Computed properties of V6CrMo3Al2 (I4mm)

V6CrMo3Al2 was modelled from V3W2Al (P4/mmm) by replacing W by Ta, then replacing Ta by Cr, then replacing 75% of the Cr by Mo in an ordered pattern.

How was it computed?
Structure relaxed by r2SCAN in our DFT code. Relaxed separately: the hybrid HSE06 (our DFT code) and PBEsol (our DFT code).

Computing times, on virtual CPUs of a shared AMD EPYC server
Method | k-points | One run
r2SCAN (our DFT code) | 7×7×7 | 1.7 min on 1 CPU
r2SCAN (VASP) | 7×7×7 | not given
PBEsol (our DFT code) | 7×7×7 | 57 s on 1 CPU
r2SCAN-L (VASP) | 7×7×7 | not given
r2SCAN (our DFT code, second run) | 7×7×7 | 68 s on 1 CPU
HSE06 (our DFT code) | 7×7×7 | 92 s on 12 CPUs
One run is the wall time to compute the 12-atom cell from scratch, at fixed geometry with those k-points, plus any analysis of its bands, orbitals and charges, which differs between methods.

The properties listed below are for a state with no moment on Cr. HSE06 tends to make a metal's bands too wide and its moments too large, so a GGA is often nearer to measurement. The density of states is a broadened average over interpolated bands, and can be 20% or more from the value at the Fermi level itself.

Where are the atoms?
data_V6CrMo3Al2
_symmetry_space_group_name_H-M 'I4mm'
_symmetry_Int_Tables_number 107
_cell_length_a 4.358
_cell_length_b 4.358
_cell_length_c 17.685
_cell_angle_alpha 90
_cell_angle_beta 90
_cell_angle_gamma 90
loop_
_atom_site_label
_atom_site_fract_x
_atom_site_fract_y
_atom_site_fract_z
Al1 0 0 0.2507
Al2 0 0 0.7515
V1 0 0.5 0.4984
V2 0 0.5 0.1633
V3 0 0.5 0.3389
Mo1 0 0 0.0849
Mo2 0 0 0.5861
Mo3 0 0 0.4139
Cr1 0 0 0.9117

What does the calculation predict?
Method | Formation energy (eV/atom) | Volume per atom (Å³) | Bulk modulus (GPa) | Density of states within 0.4 eV of E_F (states/eV per atom)
r2SCAN | −0.136 | 13.99 | n/a | 0.81
HSE06 | −0.088 | 13.81 | n/a | 0.52
PBEsol | −0.132 | 13.74 | 197 | 0.88

It has no band gap in r2SCAN, and the states at the Fermi level are mainly V d. It has none in HSE06 either.

What is known of its stability?
At 0 K, PBEsol finds no imaginary vibration at the zone centre. Its r2SCAN energy of mixing from V3Cr2Al and V3Mo2Al in the P4/mmm structure is +14 meV/atom.